Crystal record: SrVFe4 (F-43m)

SrVFe4 was modelled from SrTiFe4 (F-43m; itself made from YAl2 by substitution) by replacing Ti by Mn, then replacing Mn by V.

Structure relaxed by PBE in the program GPAW. Also run on that structure: r2SCAN (VASP). Relaxed separately: the machine-learned potential MACE-MPA-0.

Computing times, on virtual CPUs of a shared server
Method | k-points | One run
PBE (GPAW) | 9×9×9 | 87 s on 6 CPUs
r2SCAN (VASP) | 9×9×9 | not given
MACE-MPA-0 | n/a | under 1 s on 1 CPU
One run is the wall time to compute the 6-atom cell from scratch, at fixed geometry with those k-points, plus any analysis of its bands, orbitals and charges, which differs between methods.

The density of states is a broadened average over interpolated bands, and can be 20% or more from the value at the Fermi level itself. Bulk SrVFe4 was computed with parallel spins. At its relaxed geometry under PBE, one antiparallel start ends about 245 meV per magnetic atom higher, and no other order was tried. A review of the runs doubts the spin moment per atom, formation energy and density of states from r2SCAN (VASP), as the run may have ended in a false, metastable or unconverged electronic or spin state.

The crystal is cubic (F-43m). Its primitive cell in extended XYZ format, in Å:
6
Lattice="0 3.607 3.607 3.607 0 3.607 3.607 3.607 0" pbc="T T T"
V 5.411 5.411 5.411
Fe 2.711 4.503 4.503
Fe 2.711 2.711 2.711
Fe 4.503 4.503 2.711
Fe 4.503 2.711 4.503
Sr 0 0 0

Property | Method and value
Formation energy (eV/atom) | MACE-MPA-0 gives 0.477
Spin moment per atom (μB) | r2SCAN gives 1.98
Volume per atom (Å³) | MACE-MPA-0 gives 15.20
Bulk modulus (GPa) | MACE-MPA-0 gives 82
Density of states at E_F (states/eV per atom) | r2SCAN gives 0.97

At 0 K, MACE-MPA-0 finds no imaginary vibration in a supercell of 48 atoms. In PBE it is unstable against its elements.